Relaxed structures: Ni4GeSi

Hydrostatic pressure was applied to Ni4GeSi. The atoms and the lattice relaxed at each pressure.

Ni4GeSi (P-6m2), unstable to distortion according to a learned potential, relaxed in PBE:
{"group": "P-6m2", "cell": {"a": 3.97, "c": 5.049}, "sites": [["Ge", "1d", "1/3", "2/3", 0.5], ["Ni", "1b", 0, 0, 0.5], ["Ni", "1c", "1/3", "2/3", 0], ["Ni", "2i", "2/3", "1/3", 0.2453], ["Si", "1a", 0, 0, 0]]}

Ni4GeSi (P-6m2), at 3 GPa, relaxed in PBE:
{"group": "P-6m2", "cell": {"a": 3.952, "c": 5.016}, "sites": [["Ge", "1d", "1/3", "2/3", 0.5], ["Ni", "1b", 0, 0, 0.5], ["Ni", "1c", "1/3", "2/3", 0], ["Ni", "2i", "2/3", "1/3", 0.2455], ["Si", "1a", 0, 0, 0]]}

Ni4GeSi (P-6m2), at 6 GPa, relaxed in PBE:
{"group": "P-6m2", "cell": {"a": 3.936, "c": 4.985}, "sites": [["Ge", "1d", "1/3", "2/3", 0.5], ["Ni", "1b", 0, 0, 0.5], ["Ni", "1c", "1/3", "2/3", 0], ["Ni", "2i", "2/3", "1/3", 0.2456], ["Si", "1a", 0, 0, 0]]}

Ni4GeSi (P-6m2), at 9 GPa, relaxed in PBE:
{"group": "P-6m2", "cell": {"a": 3.921, "c": 4.957}, "sites": [["Ge", "1d", "1/3", "2/3", 0.5], ["Ni", "1b", 0, 0, 0.5], ["Ni", "1c", "1/3", "2/3", 0], ["Ni", "2i", "2/3", "1/3", 0.2458], ["Si", "1a", 0, 0, 0]]}

Ni4GeSi (P-6m2), at 12 GPa, relaxed in PBE:
{"group": "P-6m2", "cell": {"a": 3.906, "c": 4.932}, "sites": [["Ge", "1d", "1/3", "2/3", 0.5], ["Ni", "1b", 0, 0, 0.5], ["Ni", "1c", "1/3", "2/3", 0], ["Ni", "2i", "2/3", "1/3", 0.2459], ["Si", "1a", 0, 0, 0]]}
